Crystal record: W2MoN3 (Pmn21)

The starting structure is that of WN (P-6m2), with 1/3 of the W replaced by Mo in one ordered arrangement.

PBE: plane-wave DFT (GPAW), gave the structure
PET-MAD-S 1.6: machine-learned potential, relaxed for itself

Computing times, on virtual CPUs of a shared server
Method | k-points | One run
PBE (GPAW) | 11×4×6 | 3.7 min on 8 CPUs
r2SCAN+rVV10 (VASP) | 11×4×6 | not given
PET-MAD-S 1.6 | n/a | under 1 s on 1 CPU
One run is the wall time to compute the 12-atom cell from scratch, at fixed geometry with those k-points, plus any analysis of its bands, orbitals and charges, which differs between methods.

The density of states is a broadened average over interpolated bands, and can be 20% or more from the value at the Fermi level itself.

The crystal is orthorhombic (Pmn21). Its primitive cell in extended XYZ format, in Å:
12
Lattice="2.8686 0 0 0 8.6453 0 0 0 4.9697" pbc="T T T"
N 1.434 8.608 0.828
N 1.434 5.742 0.809
N 1.434 2.927 0.852
N 0 0.037 3.313
N 0 5.719 3.337
N 0 2.903 3.294
Mo 0 1.439 4.966
Mo 1.434 7.206 2.481
W 0 7.214 4.966
W 0 4.309 0.003
W 1.434 4.337 2.488
W 1.434 1.432 2.481

Property | PBE | PET-MAD-S 1.6
Formation energy (eV/atom) | −0.179 | −0.277
Bulk modulus (GPa) | n/a | 321
Density of states within 0.4 eV of E_F (states/eV per atom) | 0.54 | n/a

At 0 K, PET-MAD-S 1.6 finds no imaginary vibration in a supercell of 48 atoms.